Relaxed structures: NbRh2Al3

The outermost plane of Al on both faces of a (110) film of NbRh2Al3 was replaced by Ti, Cu or Ag. The film has 24 atoms in its cell. They relaxed, at the in-plane lattice that an earlier step gave it.

A (110) film of NbRh2Al3, about 8 Å thick (on the ordered crystal's own axes), relaxed in PBEsol:
24
Lattice="9.8738 0 0 0 4.1564 0 0 0 19.2411" pbc="T T F"
Al 4.937 0 6.386
Al 1.986 0 6.468
Al 7.888 0 6.468
Rh 3.402 2.078 6.541
Rh 6.472 2.078 6.541
Nb 0 2.078 6.712
Al 4.937 2.078 8.529
Nb 0 0 8.575
Rh 3.456 0 8.597
Rh 6.418 0 8.597
Al 1.998 2.078 8.586
Al 7.876 2.078 8.586
Rh 3.456 2.078 10.644
Rh 6.418 2.078 10.644
Al 1.998 0 10.655
Al 4.937 0 10.712
Al 7.876 0 10.655
Nb 0 2.078 10.667
Nb 0 0 12.529
Rh 3.402 0 12.7
Rh 6.472 0 12.7
Al 1.986 2.078 12.773
Al 7.888 2.078 12.773
Al 4.937 2.078 12.855

A (110) film of NbRh2Al3, about 8 Å thick (on the ordered crystal's own axes), relaxed in r2SCAN:
24
Lattice="9.8738 0 0 0 4.1564 0 0 0 19.2411" pbc="T T F"
Al 4.937 0 6.389
Al 1.998 0 6.453
Al 7.876 0 6.453
Rh 3.407 2.078 6.522
Rh 6.467 2.078 6.522
Nb 0 2.078 6.674
Al 4.937 2.078 8.522
Nb 0 0 8.557
Rh 3.453 0 8.594
Rh 6.42 0 8.594
Al 2.003 2.078 8.573
Al 7.871 2.078 8.573
Rh 3.453 2.078 10.647
Rh 6.42 2.078 10.647
Al 2.003 0 10.669
Al 4.937 0 10.719
Al 7.871 0 10.669
Nb 0 2.078 10.684
Nb 0 0 12.567
Rh 3.407 0 12.719
Rh 6.467 0 12.719
Al 1.998 2.078 12.788
Al 7.876 2.078 12.788
Al 4.937 2.078 12.852

A (110) film of NbRh2Al3, about 8 Å thick (on the ordered crystal's own axes), with Ti for the outermost Al, relaxed in PBEsol:
24
Lattice="9.8738 0 0 0 4.1564 0 0 0 19.4699" pbc="T T F"
Ti 4.937 0 6.411
Ti 1.879 0 6.484
Ti 7.995 0 6.484
Rh 3.363 2.078 6.665
Rh 6.511 2.078 6.665
Nb 0 2.078 6.865
Rh 3.447 0 8.64
Rh 6.427 0 8.64
Nb 0 0 8.723
Al 1.99 2.078 8.72
Al 4.937 2.078 8.664
Al 7.884 2.078 8.72
Nb 0 2.078 10.747
Al 1.99 0 10.75
Al 4.937 0 10.806
Al 7.884 0 10.75
Rh 3.447 2.078 10.83
Rh 6.427 2.078 10.83
Nb 0 0 12.605
Rh 3.363 0 12.805
Rh 6.511 0 12.805
Ti 1.879 2.078 12.985
Ti 7.995 2.078 12.985
Ti 4.937 2.078 13.059

A (110) film of NbRh2Al3, about 8 Å thick (on the ordered crystal's own axes), with Ti for the outermost Al, relaxed in r2SCAN:
24
Lattice="9.8738 0 0 0 4.1564 0 0 0 19.4699" pbc="T T F"
Ti 1.891 0 6.432
Ti 4.937 0 6.379
Ti 7.982 0 6.432
Rh 3.363 2.078 6.645
Rh 6.511 2.078 6.645
Nb 0 2.078 6.842
Rh 3.446 0 8.635
Rh 6.428 0 8.635
Nb 0 0 8.715
Al 2.002 2.078 8.712
Al 4.937 2.078 8.662
Al 7.872 2.078 8.712
Al 2.002 0 10.758
Al 4.937 0 10.808
Al 7.872 0 10.758
Nb 0 2.078 10.755
Rh 3.446 2.078 10.835
Rh 6.428 2.078 10.835
Nb 0 0 12.628
Rh 3.363 0 12.825
Rh 6.511 0 12.825
Ti 1.891 2.078 13.038
Ti 7.982 2.078 13.038
Ti 4.937 2.078 13.091

A (110) film of NbRh2Al3, about 8 Å thick (on the ordered crystal's own axes), with Cu for the outermost Al, relaxed in PBEsol:
24
Lattice="9.8738 0 0 0 4.1564 0 0 0 19.4699" pbc="T T F"
Cu 4.937 0 6.595
Rh 3.425 2.078 6.739
Rh 6.449 2.078 6.739
Cu 1.797 0 6.759
Cu 8.077 0 6.759
Nb 0 2.078 6.867
Nb 0 0 8.737
Rh 3.429 0 8.719
Rh 6.445 0 8.719
Al 2.011 2.078 8.684
Al 4.937 2.078 8.679
Al 7.863 2.078 8.684
Nb 0 2.078 10.733
Al 2.011 0 10.786
Al 4.937 0 10.791
Al 7.863 0 10.786
Rh 3.429 2.078 10.751
Rh 6.445 2.078 10.751
Nb 0 0 12.603
Rh 3.425 0 12.731
Rh 6.449 0 12.731
Cu 1.797 2.078 12.711
Cu 8.077 2.078 12.711
Cu 4.937 2.078 12.875

A (110) film of NbRh2Al3, about 8 Å thick (on the ordered crystal's own axes), with Cu for the outermost Al, relaxed in r2SCAN:
24
Lattice="9.8738 0 0 0 4.1564 0 0 0 19.4699" pbc="T T F"
Cu 4.937 0 6.574
Cu 1.808 0 6.736
Cu 8.066 0 6.736
Rh 3.427 2.078 6.721
Rh 6.447 2.078 6.721
Nb 0 2.078 6.835
Nb 0 0 8.725
Rh 3.431 0 8.719
Rh 6.443 0 8.719
Al 2.017 2.078 8.677
Al 4.937 2.078 8.672
Al 7.857 2.078 8.677
Nb 0 2.078 10.745
Al 2.017 0 10.793
Al 4.937 0 10.798
Al 7.857 0 10.793
Rh 3.431 2.078 10.751
Rh 6.443 2.078 10.751
Nb 0 0 12.635
Rh 3.427 0 12.749
Rh 6.447 0 12.749
Cu 1.808 2.078 12.734
Cu 8.066 2.078 12.734
Cu 4.937 2.078 12.895

A (110) film of NbRh2Al3, about 8 Å thick (on the ordered crystal's own axes), with Ag for the outermost Al, relaxed in PBEsol:
24
Lattice="9.8738 0 0 0 4.1564 0 0 0 19.4699" pbc="T T F"
Ag 4.937 0 6.248
Ag 1.766 0 6.392
Ag 8.107 0 6.392
Rh 3.4 2.078 6.766
Rh 6.474 2.078 6.766
Nb 0 2.078 6.924
Nb 0 0 8.746
Rh 3.419 0 8.686
Rh 6.454 0 8.686
Al 2.026 2.078 8.734
Al 4.937 2.078 8.72
Al 7.848 2.078 8.734
Al 2.026 0 10.736
Al 4.937 0 10.75
Al 7.848 0 10.736
Nb 0 2.078 10.723
Rh 3.419 2.078 10.784
Rh 6.454 2.078 10.784
Nb 0 0 12.546
Rh 3.4 0 12.704
Rh 6.474 0 12.704
Ag 1.766 2.078 13.078
Ag 8.107 2.078 13.078
Ag 4.937 2.078 13.222

A (110) film of NbRh2Al3, about 8 Å thick (on the ordered crystal's own axes), with Ag for the outermost Al, relaxed in r2SCAN:
24
Lattice="9.8738 0 0 0 4.1564 0 0 0 19.4699" pbc="T T F"
Ag 4.937 0 6.16
Ag 1.774 0 6.305
Ag 8.1 0 6.305
Rh 3.401 2.078 6.76
Rh 6.473 2.078 6.76
Nb 0 2.078 6.901
Nb 0 0 8.73
Rh 3.416 0 8.68
Rh 6.457 0 8.68
Al 2.032 2.078 8.734
Al 4.937 2.078 8.727
Al 7.842 2.078 8.734
Al 2.032 0 10.736
Al 4.937 0 10.743
Al 7.842 0 10.736
Nb 0 2.078 10.74
Rh 3.416 2.078 10.79
Rh 6.457 2.078 10.79
Nb 0 0 12.568
Rh 3.401 0 12.71
Rh 6.473 0 12.71
Ag 1.774 2.078 13.164
Ag 8.1 2.078 13.164
Ag 4.937 2.078 13.309
